Relaxed structures: FePtAuCu

Superlattices of FePtAuCu and FePtNiCu were built with (001) interfaces. Each has n planes of Au and then n of Ni, and n was varied. Each stands free: its atoms and lattice relaxed, so the two kinds of layer share one in-plane lattice. The two pure crystals are given unstrained, in the same structure.

FePtAuCu (I-4m2), spin-polarized, relaxed in r2SCAN (VASP):
{"group": "I-4m2", "cell": {"a": 3.957, "c": 7.278}, "sites": [["Au", "2d", 0, 0.5, 0.75], ["Cu", "2b", 0, 0, 0.5], ["Fe", "2a", 0, 0, 0], ["Pt", "2c", 0, 0.5, 0.25]]}

FePtAuCu (I-4m2), spin-polarized, relaxed in MS1 (VASP):
{"group": "I-4m2", "cell": {"a": 3.909, "c": 7.268}, "sites": [["Au", "2d", 0, 0.5, 0.75], ["Cu", "2b", 0, 0, 0.5], ["Fe", "2a", 0, 0, 0], ["Pt", "2c", 0, 0.5, 0.25]]}

FePtAuCu (I-4m2), spin-polarized, relaxed in LDA (SIESTA):
{"group": "I-4m2", "cell": {"a": 3.9, "c": 7.098}, "sites": [["Au", "2d", 0, 0.5, 0.75], ["Cu", "2b", 0, 0, 0.5], ["Fe", "2a", 0, 0, 0], ["Pt", "2c", 0, 0.5, 0.25]]}

Fe2Pt2NiAuCu2 (P-4m2), 1 + 1 superlattice, spin-polarized, relaxed in PBEsol (VASP):
{"group": "P-4m2", "cell": {"a": 3.816, "c": 7.165}, "sites": [["Au", "1c", 0.5, 0.5, 0.5], ["Cu", "2g", 0, 0.5, 0.7599], ["Fe", "2g", 0, 0.5, 0.2351], ["Ni", "1a", 0, 0, 0], ["Pt", "1b", 0.5, 0.5, 0], ["Pt", "1d", 0, 0, 0.5]]}

Fe2Pt2NiAuCu2 (P-4m2), 1 + 1 superlattice, spin-polarized, relaxed in MS1 (VASP):
{"group": "P-4m2", "cell": {"a": 3.828, "c": 7.126}, "sites": [["Au", "1c", 0.5, 0.5, 0.5], ["Cu", "2g", 0, 0.5, 0.7593], ["Fe", "2g", 0, 0.5, 0.2363], ["Ni", "1a", 0, 0, 0], ["Pt", "1b", 0.5, 0.5, 0], ["Pt", "1d", 0, 0, 0.5]]}

Fe2Pt2NiAuCu2 (P-4m2), 1 + 1 superlattice, spin-polarized, relaxed in LDA (SIESTA):
{"group": "P-4m2", "cell": {"a": 3.797, "c": 7.041}, "sites": [["Au", "1c", 0.5, 0.5, 0.5], ["Cu", "2g", 0, 0.5, 0.7618], ["Fe", "2g", 0, 0.5, 0.234], ["Ni", "1a", 0, 0, 0], ["Pt", "1b", 0.5, 0.5, 0], ["Pt", "1d", 0, 0, 0.5]]}

Fe2Pt2NiAuCu2 (P-4m2), 2 + 2 superlattice, spin-polarized, relaxed in r2SCAN (VASP):
{"group": "P-4m2", "cell": {"a": 3.869, "c": 14.302}, "sites": [["Au", "2g", 0, 0.5, 0.6307], ["Cu", "1a", 0, 0, 0], ["Cu", "1d", 0, 0, 0.5], ["Cu", "2f", 0.5, 0.5, 0.2389], ["Fe", "1b", 0.5, 0.5, 0], ["Fe", "1c", 0.5, 0.5, 0.5], ["Fe", "2e", 0, 0, 0.2356], ["Ni", "2g", 0, 0.5, 0.12], ["Pt", "2g", 0, 0.5, 0.3697], ["Pt", "2g", 0, 0.5, 0.881]]}

Fe2Pt2NiAuCu2 (P-4m2), 2 + 2 superlattice, spin-polarized, relaxed in PBEsol (VASP):
{"group": "P-4m2", "cell": {"a": 3.816, "c": 14.327}, "sites": [["Au", "2g", 0, 0.5, 0.6308], ["Cu", "1a", 0, 0, 0], ["Cu", "1d", 0, 0, 0.5], ["Cu", "2f", 0.5, 0.5, 0.2392], ["Fe", "1b", 0.5, 0.5, 0], ["Fe", "1c", 0.5, 0.5, 0.5], ["Fe", "2e", 0, 0, 0.2363], ["Ni", "2g", 0, 0.5, 0.1201], ["Pt", "2g", 0, 0.5, 0.3698], ["Pt", "2g", 0, 0.5, 0.8806]]}

Fe2Pt2NiAuCu2 (P-4m2), 2 + 2 superlattice, spin-polarized, relaxed in MS1 (VASP):
{"group": "P-4m2", "cell": {"a": 3.837, "c": 14.181}, "sites": [["Au", "2g", 0, 0.5, 0.6303], ["Cu", "1a", 0, 0, 0], ["Cu", "1d", 0, 0, 0.5], ["Cu", "2f", 0.5, 0.5, 0.2398], ["Fe", "1b", 0.5, 0.5, 0], ["Fe", "1c", 0.5, 0.5, 0.5], ["Fe", "2e", 0, 0, 0.2368], ["Ni", "2g", 0, 0.5, 0.1192], ["Pt", "2g", 0, 0.5, 0.3695], ["Pt", "2g", 0, 0.5, 0.8807]]}

Fe2Pt2NiAuCu2 (P-4m2), 2 + 2 superlattice, spin-polarized, relaxed in LDA (SIESTA):
{"group": "P-4m2", "cell": {"a": 3.798, "c": 14.07}, "sites": [["Au", "2g", 0, 0.5, 0.6313], ["Cu", "1a", 0, 0, 0], ["Cu", "1d", 0, 0, 0.5], ["Cu", "2f", 0.5, 0.5, 0.2378], ["Fe", "1b", 0.5, 0.5, 0], ["Fe", "1c", 0.5, 0.5, 0.5], ["Fe", "2e", 0, 0, 0.2352], ["Ni", "2g", 0, 0.5, 0.1193], ["Pt", "2g", 0, 0.5, 0.3693], ["Pt", "2g", 0, 0.5, 0.8812]]}

FePtNiCu (I-4m2), spin-polarized, relaxed in r2SCAN (VASP):
{"group": "I-4m2", "cell": {"a": 3.753, "c": 7.083}, "sites": [["Cu", "2b", 0, 0, 0.5], ["Fe", "2a", 0, 0, 0], ["Ni", "2d", 0, 0.5, 0.75], ["Pt", "2c", 0, 0.5, 0.25]]}

FePtNiCu (I-4m2), spin-polarized, relaxed in MS1 (VASP):
{"group": "I-4m2", "cell": {"a": 3.73, "c": 7.031}, "sites": [["Cu", "2b", 0, 0, 0.5], ["Fe", "2a", 0, 0, 0], ["Ni", "2d", 0, 0.5, 0.75], ["Pt", "2c", 0, 0.5, 0.25]]}

FePtNiCu (I-4m2), spin-polarized, relaxed in LDA (SIESTA):
{"group": "I-4m2", "cell": {"a": 3.66, "c": 7.021}, "sites": [["Cu", "2b", 0, 0, 0.5], ["Fe", "2a", 0, 0, 0], ["Ni", "2d", 0, 0.5, 0.75], ["Pt", "2c", 0, 0.5, 0.25]]}
